Computed properties of Cd2Zn2Se3Te (Cm)

The starting structure is that of ZnSe (P6_3mc), with 1/4 of the Se replaced by Te and 1/2 of the Zn replaced by Cd in one ordered arrangement.

The geometry is from PBEsol (Quantum ESPRESSO, 45 Ry cutoff) under symmetry constraints. Single-point runs followed with the hybrid PBE0@PBE (GPAW) and r2SCAN (GPAW). Values from the machine-learned potential PET-OMAD-S follow a separate relaxation.

Computing times, on virtual CPUs of a shared server
Method | k-points | One run
PBEsol (Quantum ESPRESSO) | 6×4×6 | not given
r2SCAN (GPAW) | 6×4×6 | 9.2 min on 8 CPUs
PBE0@PBE (GPAW) | 4×2×4 | 11 min on 2 CPUs
PET-OMAD-S | n/a | under 1 s on 1 CPU
One run is the wall time to compute the 8-atom cell from scratch, at fixed geometry with those k-points, plus any analysis of its bands, orbitals and charges, which differs between methods.

Spin-orbit coupling is left out of the properties listed below, though the crystal holds Te.

Property | Method and value
Band gap (eV) | PBEsol gives 0.29, PBE0@PBE gives 1.87, r2SCAN gives 0.88
Formation energy (eV/atom) | PBEsol gives −0.507, PET-OMAD-S gives −0.520
Volume per atom (Å³) | PBEsol gives 26.48, PET-OMAD-S gives 26.53
Bulk modulus (GPa) | PET-OMAD-S gives 51

The PBEsol gap is so narrow that the bands may be crossed or inverted.

At 0 K, PET-OMAD-S finds no imaginary vibration in a supercell of 16 atoms.

The crystal is monoclinic, Cm (No. 8), with a = 15.514 Å, b = 4.194 Å, c = 7.315 Å, β = 117.1°. Its sites are Zn 2a (0.0041, 0, 0.345), 2a (0.7454, 0, 0.421); Se 2a (0.1859, 0, 0.510), 2a (0.9242, 0, 0.574), 2a (0.4528, 0, 0.140); Cd 2a (0.4870, 0, 0.816), 2a (0.2646, 0, 0.915); Te 2a (0.6861, 0, 0.028).